Relaxed structures: TiNbGe2

In TiNbGe2 at 5 GPa, every Nb atom was replaced by Zr, Hf or Ta. Each began in the structure of TiNbGe2, and the atoms and the lattice relaxed at 5 GPa within its symmetry.

TiZrGe2 (Cmmm), at 5 GPa, relaxed in r2SCAN (VASP):
{"group": "Cmmm", "cell": {"a": 3.806, "b": 4.781, "c": 7.463}, "sites": [["Ge", "4l", 0, 0.5, 0.2642], ["Ti", "2d", 0, 0, 0.5], ["Zr", "2a", 0, 0, 0]]}

TiZrGe2 (Cmmm), at 5 GPa, relaxed in PBE (Quantum ESPRESSO):
{"group": "Cmmm", "cell": {"a": 3.82, "b": 4.741, "c": 7.535}, "sites": [["Ge", "4l", 0, 0.5, 0.2641], ["Ti", "2d", 0, 0, 0.5], ["Zr", "2a", 0, 0, 0]]}

TiHfGe2 (Cmmm), at 5 GPa, relaxed in r2SCAN (VASP):
{"group": "Cmmm", "cell": {"a": 3.778, "b": 4.762, "c": 7.421}, "sites": [["Ge", "4l", 0, 0.5, 0.2614], ["Hf", "2a", 0, 0, 0], ["Ti", "2d", 0, 0, 0.5]]}

TiHfGe2 (Cmmm), at 5 GPa, relaxed in PBE (Quantum ESPRESSO):
{"group": "Cmmm", "cell": {"a": 3.806, "b": 4.748, "c": 7.491}, "sites": [["Ge", "4l", 0, 0.5, 0.2625], ["Hf", "2a", 0, 0, 0], ["Ti", "2d", 0, 0, 0.5]]}

TiTaGe2 (Cmmm), at 5 GPa, relaxed in r2SCAN (VASP):
{"group": "Cmmm", "cell": {"a": 3.598, "b": 4.671, "c": 7.538}, "sites": [["Ge", "4l", 0, 0.5, 0.2573], ["Ta", "2a", 0, 0, 0], ["Ti", "2d", 0, 0, 0.5]]}

TiTaGe2 (Cmmm), at 5 GPa, relaxed in PBE (Quantum ESPRESSO):
{"group": "Cmmm", "cell": {"a": 3.608, "b": 4.679, "c": 7.597}, "sites": [["Ge", "4l", 0, 0.5, 0.2578], ["Ta", "2a", 0, 0, 0], ["Ti", "2d", 0, 0, 0.5]]}
